Computed properties of MgZnGa4O8 (F-43m)

MgZnGa4O8 was modelled from ZnGa2O4 (Fd-3m) by replacing 50% of the Zn by Mg in an ordered pattern.

Method
The geometry is from PBEsol (VASP, 520 eV cutoff) under symmetry constraints. Single-point runs followed with the hybrid HSE06@PBE (GPAW). Values from the machine-learned potential SevenNet-0 follow a separate relaxation.

Computing times, on virtual CPUs of a shared server
Method | k-points | One run
PBEsol (VASP) | 5×5×5 | not given
TASK (GPAW) | 5×5×5 | 3.7 min on 2 CPUs
HSE06@PBE (GPAW) | 3×3×3 | 1.8 min on 4 CPUs
SevenNet-0 | n/a | under 1 s on 1 CPU
One run is the wall time to compute the 14-atom cell from scratch, at fixed geometry with those k-points, plus any analysis of its bands, orbitals and charges, which differs between methods.

Structure
The crystal is cubic (F-43m). Its primitive cell in POSCAR format:
MgZnGa4O8
1.0
0 4.1793 4.1793
4.1793 0 4.1793
4.1793 4.1793 0
O Mg Zn Ga
8 1 1 4
Direct
0.3864 0.8409 0.3864
0.8638 0.8638 0.4085
0.8638 0.8638 0.8638
0.4085 0.8638 0.8638
0.3864 0.3864 0.3864
0.8409 0.3864 0.3864
0.8638 0.4085 0.8638
0.3864 0.3864 0.8409
0 0 0
0.25 0.25 0.25
0.6256 0.6256 0.1231
0.6256 0.1231 0.6256
0.1231 0.6256 0.6256
0.6256 0.6256 0.6256

Properties
Band gap (eV): PBEsol gives 2.80, HSE06@PBE gives 4.61
Formation energy (eV/atom): PBEsol gives −2.070, SevenNet-0 gives −1.988
Volume per atom (Å³): PBEsol gives 10.43, SevenNet-0 gives 10.80
Mean static permittivity: PBEsol gives 10.6

In PBEsol the gap is indirect; the valence edge is mainly O p; the conduction edge is mainly O s and Ga s.

Experiment
The measured band gap is 4.75 eV (quoted by Di Quarto et al., 2024; on samples of about this composition whose sites are disordered), while HSE06@PBE gives 4.61 eV. The measured lattice constant a is 8.32798 Å (Luchechko et al., 2017; on samples of about this composition whose sites are disordered), while PBEsol gives 8.359 Å for the parent's cell size.

Stability
At 0 K, PBEsol finds no imaginary vibration at the zone centre.